Crystal record: BeCu2Br4 (I-42m)

The starting structure is a calculated one, made by putting other elements into a structure from the Materials Project or the Crystallography Open Database and relaxing it with the learned potential PET-OMat.

Structure relaxed by HSE06 in our DFT code. Also run on that structure: r2SCAN+SOC (our DFT code). Relaxed separately: r2SCAN (our DFT code).

Computing times, on virtual CPUs of a shared AMD EPYC server
Method | k-points | One run
HSE06 (our DFT code) | 7×7×7 | 60 s on 6 CPUs
HSE06 (VASP) | 3×3×3 | not given
r2SCAN (our DFT code) | 7×7×7 | 56 s on 1 CPU
SCAN+rVV10 (VASP) | 7×7×7 | not given
r2SCAN+SOC (our DFT code) | 7×7×7 | 2.2 min on 1 CPU
sX-LDA (VASP) | 4×4×4 | not given
One run is the wall time to compute the 7-atom cell from scratch, at fixed geometry with those k-points, plus any analysis of its bands, orbitals and charges, which differs between methods. Semilocal runs correct the energies, forces and stresses of HSE06 (VASP) for a coarse k-mesh, and a single run's time leaves them out.

The formation energy's elemental references include the Br2 molecule.

The crystal is tetragonal (I-42m). Its primitive cell in POSCAR format:
BeCu2Br4
1.0
-2.8921 2.8921 5.1922
2.8921 -2.8921 5.1922
2.8921 2.8921 -5.1922
Be Cu Br
1 2 4
Direct
0 0 0
0.25 0.75 0.5
0.75 0.25 0.5
0.8925 0.3396 0
0.6604 0.6604 0.5529
0.3396 0.8925 0
0.1075 0.1075 0.4471

Be has 4 Br at 2.19 Å; Cu has 4 Br at 2.48 Å.

Property | HSE06 | r2SCAN | r2SCAN+SOC
Band gap (eV) | 3.56 | 2.32 | 2.20
Formation energy (eV/atom) | −0.826 | −0.789 | n/a
Volume per atom (Å³) | 24.82 | 23.81 | n/a
Harmonic-mean electron mass (m_e) | n/a | 0.284 | 0.290
Harmonic-mean hole mass (m_e) | n/a | 1.35 | 1.47

In HSE06 the gap is direct; the valence edge is mainly Cu d and Br p; the conduction edge is mainly Cu s and Br s. Local-orbital LDA in the program GPAW disagrees on the band gap, giving 1.17 eV.

At 0 K, PBEsol in our DFT code finds no imaginary vibration at the zone centre.